Crystal record: ScBiV2O8 (I-4m2)

This crystal was built from BiVO4 (I41/amd) by replacing 50% of the Bi by Sc in an ordered pattern.

Method
Structure relaxed by r2SCAN in the program VASP. Also run on that structure: G0W0@PBE (VASP).

Computing times, on virtual CPUs of a shared Intel Xeon server
Method | k-points | One run
r2SCAN (VASP) | 6×6×6 | 4.8 min on 2 CPUs
mBJ (VASP) | 6×6×6 | 23 min on 1 CPU
HLE17 (VASP) | 6×6×6 | 14 min on 1 CPU
r2SCANh (VASP) | 3×3×3 | 3.8 min on 12 CPUs
HSE06 (VASP) | 3×3×3 | 4 min on 12 CPUs
G0W0@PBE (VASP) | 3×3×3 | 8.7 min on 16 CPUs
evGW0@PBEsol (VASP) | 2×2×2 | 5.7 min on 8 CPUs
One run is the wall time to compute the 12-atom cell from scratch, at fixed geometry with those k-points, plus any analysis of its bands, orbitals and charges, which differs between methods.

The G0W0@PBE k-mesh misses a band edge, which was reached by a step of 0.18 eV along the r2SCAN bands. Spin-orbit coupling is left out of the properties listed below, though the crystal holds Bi. The thermal expansion is from quasi-harmonic theory to first order, for the perfect crystal. Against 74 measured crystals, r2SCAN's mean coefficient was typically 10% off, and one time in ten 30% or more. PBEsol's was no worse, at 9% and 21%. The phonons were computed in supercells, with k-meshes of their own. The learned potential's expansion is only a rough guide: typically 10% off PBEsol's, and at times a third or more.

Structure
data_ScBiV2O8
_symmetry_space_group_name_H-M 'I-4m2'
_symmetry_Int_Tables_number 119
_cell_length_a 7.077
_cell_length_b 7.077
_cell_length_c 6.272
_cell_angle_alpha 90
_cell_angle_beta 90
_cell_angle_gamma 90
loop_
_atom_site_label
_atom_site_fract_x
_atom_site_fract_y
_atom_site_fract_z
O1 0 0.1933 0.3332
O2 0.3215 0 0.0666
V1 0 0 0.5
V2 0.5 0 0.25
Sc1 0 0.5 0.25
Bi1 0 0 0

Properties
Method | Band gap (eV) | Formation energy (eV/atom) | Volume per atom (Å³) | Mean linear thermal expansion coefficient at 300 K (10⁻⁶/K)
r2SCAN | 2.49 | −2.625 | 13.09 | 6.05
G0W0@PBE | 3.90 | n/a | n/a | n/a

In r2SCAN the gap is indirect; the valence edge is mainly O p; the conduction edge is mainly V d and Sc d. The self-consistent evGW0@PBEsol in the program VASP gives a band gap of 4.44 eV. The Bethe-Salpeter method G0W0+BSE in the program VASP has no result, as it failed a test of convergence.

Stability
At 0 K, r2SCAN finds no imaginary vibration at the zone centre. Its r2SCAN energy of mixing from BiVO4 and ScVO4 in the I41/amd structure is +34 meV/atom.